Triclinic Co4Sb4Te3S from first principles

Co4Sb4Te3S was built from CoPS (Pca21) by relaxing it anew from a structure of space group P21/c, then replacing P by Sb, then replacing 75% of the S by Te in an ordered pattern.

Structure relaxed by r2SCAN in the program VASP. Also run on that structure: the hybrid HSE06 (VASP). Relaxed separately: PBEsol (VASP).

Computing times, on virtual CPUs of a shared AMD EPYC server
Method | k-points | One run
r2SCAN (VASP) | 6×6×6 | not given
PBEsol (VASP) | 6×6×6 | not given
OFR2 (VASP) | 6×6×6 | not given
HSE06 (VASP) | 6×6×6 | not given
PBEsol+DMFT (w2dynamics) | 6×6×6 | 16 min on 16 CPUs
One run is the wall time to compute the 12-atom cell from scratch, at fixed geometry with those k-points, plus any analysis of its bands, orbitals and charges, which differs between methods. HSE06 (VASP) takes its exact exchange from every second k-point along each axis. DMFT's k-points and times are for primitive cells, which can have fewer atoms, and one run covers its bands and all the iterations of its loop.

The properties listed below are for a state with no moment on Co. The formation energy's elemental references include the S8 molecule. HSE06 tends to make a metal's bands too wide and its moments too large, so a GGA is often nearer to measurement. The density of states is a broadened average over interpolated bands, and can be 20% or more from the value at the Fermi level itself. A review of the runs doubts the density of states, as the average over energy may be far from the value at the Fermi level itself, and can even change the other way.

The crystal is triclinic (P1). Its primitive cell in fractional coordinates:
a, b, c = 6.4, 6.132, 6.386 Å; α, β, γ = 90.49°, 106.77°, 89.49°
Sb 0.134 0.1398 0.8643
Sb 0.8666 0.8572 0.1337
Sb 0.864 0.6395 0.6367
Sb 0.1431 0.3724 0.3558
S 0.3537 0.6335 0.1441
Te 0.6395 0.3649 0.8603
Te 0.644 0.1356 0.3573
Te 0.3585 0.862 0.6431
Co 0.2559 0.9873 0.2472
Co 0.7476 0.0001 0.7486
Co 0.7398 0.5048 0.2458
Co 0.2533 0.503 0.7632

At 0 K, the machine-learned potential MACE-MPA-0 finds no imaginary vibration at the zone centre. Its r2SCAN energy of mixing from CoSbS and CoSbTe in the P21/c structure is +43 meV/atom.

Property | Method and value
Formation energy (eV/atom) | r2SCAN gives −0.206, PBEsol gives −0.290
Volume per atom (Å³) | r2SCAN gives 20.00, PBEsol gives 19.40
Density of states within 0.4 eV of E_F (states/eV per atom) | r2SCAN gives 0.27, HSE06 gives 0.14, PBEsol gives 0.36

It has no band gap in r2SCAN, and the states at the Fermi level are mainly Co d. It has none in HSE06 either. Dynamical mean-field theory (PBEsol+DMFT in w2dynamics; U = 7.3 eV and J = 0.88 eV on Co d; a static U of 3 eV on S p and 2 eV on Sb p and 2 eV on Te p) describes the paramagnet at 600 K. Such results depend on U and J, and some true Mott insulators stay metals. The paramagnet is a Fermi liquid. It has a mass enhancement of 1.3 and no large unscreened d moment.